Relaxed structures: GeSi5N8

In GeSi5N8, one Si atom in 20 (4-fold site) was replaced by In, Sb or Ce. All runs used one cell of 56 atoms, in which the atoms and the lattice relaxed.

In substituting for Si (4-fold site) in GeSi5N8 (R-3m), 1 in 20, spin-polarized, relaxed in PBE (VASP):
{"group": "R3m", "cell": {"a": 11.212, "c": 13.825}, "sites": [["Ge", "3a", 0, 0, 0.4992], ["Ge", "9b", 0.1686, 0.3373, 0.8339], ["In", "3a", 0, 0, 0.8732], ["N", "3a", 0, 0, 0.2565], ["N", "3a", 0, 0, 0.7249], ["N", "9b", 0.0797, 0.1593, 0.4104], ["N", "9b", 0.0979, 0.1957, 0.9296], ["N", "9b", 0.1617, 0.0809, 0.586], ["N", "9b", 0.1669, 0.3338, 0.5896], ["N", "9b", 0.1685, 0.337, 0.0796], ["N", "9b", 0.1732, 0.0866, 0.077], ["N", "18c", 0.0069, 0.2526, 0.7443], ["N", "18c", 0.0877, 0.4171, 0.9234], ["Si", "3a", 0, 0, 0.1237], ["Si", "9b", 0.0002, 0.5001, 0.1236], ["Si", "9b", 0.0832, 0.1664, 0.6626], ["Si", "9b", 0.1657, 0.0829, 0.3336], ["Si", "9b", 0.1667, 0.3335, 0.2097], ["Si", "18c", 0.0023, 0.2551, 0.0016]]}

Sb substituting for Si (4-fold site) in GeSi5N8 (R-3m), 1 in 20, spin-polarized, relaxed in PBE (VASP):
{"group": "R3m", "cell": {"a": 11.203, "c": 13.872}, "sites": [["Ge", "3a", 0, 0, 0.4984], ["Ge", "9b", 0.1689, 0.3379, 0.8343], ["N", "3a", 0, 0, 0.2569], ["N", "3a", 0, 0, 0.7202], ["N", "9b", 0.0798, 0.1596, 0.4103], ["N", "9b", 0.0964, 0.1927, 0.9306], ["N", "9b", 0.1623, 0.0811, 0.5853], ["N", "9b", 0.1674, 0.3347, 0.5897], ["N", "9b", 0.1678, 0.3357, 0.0791], ["N", "9b", 0.1735, 0.0867, 0.0773], ["N", "18c", 0.007, 0.2517, 0.7447], ["N", "18c", 0.0874, 0.4157, 0.9235], ["Sb", "3a", 0, 0, 0.8726], ["Si", "3a", 0, 0, 0.1244], ["Si", "9b", 0.0002, 0.5001, 0.1232], ["Si", "9b", 0.0007, 0.5004, 0.8763], ["Si", "9b", 0.0838, 0.1677, 0.6607], ["Si", "9b", 0.1656, 0.0828, 0.3337], ["Si", "18c", 0.0016, 0.2551, 0.0027]]}

Ce substituting for Si (4-fold site) in GeSi5N8 (R-3m), 1 in 20, relaxed in PBE (VASP):
{"group": "R3m", "cell": {"a": 11.248, "c": 13.871}, "sites": [["Ce", "3a", 0, 0, 0.8743], ["Ge", "3a", 0, 0, 0.4988], ["Ge", "9b", 0.1705, 0.341, 0.8343], ["N", "3a", 0, 0, 0.2568], ["N", "3a", 0, 0, 0.72], ["N", "9b", 0.0794, 0.1588, 0.4105], ["N", "9b", 0.1011, 0.2022, 0.9308], ["N", "9b", 0.1623, 0.0812, 0.5854], ["N", "9b", 0.1676, 0.3353, 0.5892], ["N", "9b", 0.1687, 0.3375, 0.0804], ["N", "9b", 0.1724, 0.0862, 0.0757], ["N", "18c", 0.0069, 0.2515, 0.7449], ["N", "18c", 0.0878, 0.418, 0.9235], ["Si", "3a", 0, 0, 0.1241], ["Si", "9b", 0.0002, 0.5001, 0.8766], ["Si", "9b", 0.0014, 0.5007, 0.1231], ["Si", "9b", 0.0835, 0.1669, 0.6606], ["Si", "9b", 0.1649, 0.0824, 0.3338], ["Si", "18c", 0.0037, 0.2578, 0.0023]]}
